Computed properties of BaLaIn2 (P4/mmm)

This crystal was built from BaYIn2 (P4/mmm) by replacing Y by La.

r2SCAN: meta-GGA DFT (our DFT code), gave the structure
HSE06: hybrid DFT (our DFT code), relaxed for itself
PBEsol: plane-wave DFT (our DFT code), relaxed for itself
PET-OMAD-S: machine-learned potential, relaxed for itself

Computing times, on virtual CPUs of a shared AMD EPYC server
Method | k-points | One run
r2SCAN (our DFT code) | 10×10×5 | 43 s on 1 CPU
r2SCAN (GPAW) | 10×10×5 | not given
PBEsol (our DFT code) | 10×10×5 | 28 s on 1 CPU
r2SCAN+SOC (our DFT code) | 10×10×5 | 4.8 min on 2 CPUs
OFR2 (VASP) | 10×10×5 | not given
HSE06 (our DFT code) | 8×8×4 | 34 s on 4 CPUs
PET-OMAD-S | n/a | under 1 s on 1 CPU
One run is the wall time to compute the 4-atom cell from scratch, at fixed geometry with those k-points, plus any analysis of its bands, orbitals and charges, which differs between methods.

A machine-learned potential finds that this structure, once disturbed, distorts and gains at least 24 meV per atom. The Fermi velocity is from interpolated bands, which at times puts it 10 to 20% too low. HSE06 tends to make a metal's bands too wide and its moments too large, so a GGA is often nearer to measurement. The density of states is a broadened average over interpolated bands, and can be 20% or more from the value at the Fermi level itself.

The crystal is tetragonal (P4/mmm). Its primitive cell in POSCAR format:
BaLaIn2
1.0
4.1377 0 0
0 4.1377 0
0 0 8.1158
La In Ba
1 2 1
Direct
0 0 0.5
0.5 0.5 0.2848
0.5 0.5 0.7152
0 0 0

Property | r2SCAN | HSE06 | PBEsol | PET-OMAD-S
Formation energy (eV/atom) | −0.585 | −0.541 | −0.471 | −0.462
Volume per atom (Å³) | 34.74 | 34.75 | 32.87 | 32.86
Bulk modulus (GPa) | n/a | 34 | 37 | n/a
Density of states at E_F (states/eV per atom) | 0.59 | 0.51 | 0.72 | n/a
Shear modulus (GPa) | n/a | 18 | 19 | n/a
Debye temperature from elasticity (K) | n/a | 177 | 177 | n/a
Highest phonon at Γ (cm⁻¹) | n/a | 102 | 105 | 98
Mean Fermi velocity (10⁵ m/s) | 4.8 | 5.5 | 3.9 | n/a

It has no band gap in r2SCAN, and the states at the Fermi level are mainly In p and La d. It has none in HSE06 either.

At 0 K, PBEsol finds no imaginary vibration at the zone centre, though PET-OMAD-S finds almost no stiffness against one strain.